Relaxed structures: Cs2PtI6

In Cs2PtI6, one Pt atom in 4 was replaced by Al, Fe or Ga. All runs used one cell of 36 atoms, in which the atoms and the lattice relaxed.

Al substituting for Pt in Cs2PtI6 (Fm-3m), 1 in 4, spin-polarized, relaxed in r2SCAN:
{"group": "Pm-3m", "cell": {"a": 11.547}, "sites": [["Al", "1a", 0, 0, 0], ["Cs", "8g", 0.2493, 0.2493, 0.2493], ["I", "6e", 0, 0, 0.2405], ["I", "6f", 0.234, 0.5, 0.5], ["I", "12h", 0, 0.2665, 0.5], ["Pt", "3c", 0, 0.5, 0.5]]}

Al substituting for Pt in Cs2PtI6 (Fm-3m), 1 in 4, spin-polarized, relaxed in PBEsol:
{"group": "Pm-3m", "cell": {"a": 11.255}, "sites": [["Al", "1a", 0, 0, 0], ["Cs", "8g", 0.2496, 0.2496, 0.2496], ["I", "6e", 0, 0, 0.2448], ["I", "6f", 0.2378, 0.5, 0.5], ["I", "12h", 0, 0.2626, 0.5], ["Pt", "3c", 0, 0.5, 0.5]]}

Fe substituting for Pt in Cs2PtI6 (Fm-3m), 1 in 4, spin-polarized, relaxed in r2SCAN:
{"group": "Pm-3m", "cell": {"a": 11.538}, "sites": [["Cs", "8g", 0.2492, 0.2492, 0.2492], ["Fe", "1a", 0, 0, 0], ["I", "6e", 0, 0, 0.2419], ["I", "6f", 0.2341, 0.5, 0.5], ["I", "12h", 0, 0.2662, 0.5], ["Pt", "3c", 0, 0.5, 0.5]]}

Fe substituting for Pt in Cs2PtI6 (Fm-3m), 1 in 4, spin-polarized, relaxed in PBEsol:
{"group": "Pm-3m", "cell": {"a": 11.228}, "sites": [["Cs", "8g", 0.2495, 0.2495, 0.2495], ["Fe", "1a", 0, 0, 0], ["I", "6e", 0, 0, 0.2432], ["I", "6f", 0.2382, 0.5, 0.5], ["I", "12h", 0, 0.2617, 0.5], ["Pt", "3c", 0, 0.5, 0.5]]}

Ga substituting for Pt in Cs2PtI6 (Fm-3m), 1 in 4, spin-polarized, relaxed in r2SCAN:
{"group": "Pm-3m", "cell": {"a": 11.549}, "sites": [["Cs", "8g", 0.2492, 0.2492, 0.2492], ["Ga", "1a", 0, 0, 0], ["I", "6e", 0, 0, 0.2433], ["I", "6f", 0.2339, 0.5, 0.5], ["I", "12h", 0, 0.2665, 0.5], ["Pt", "3c", 0, 0.5, 0.5]]}
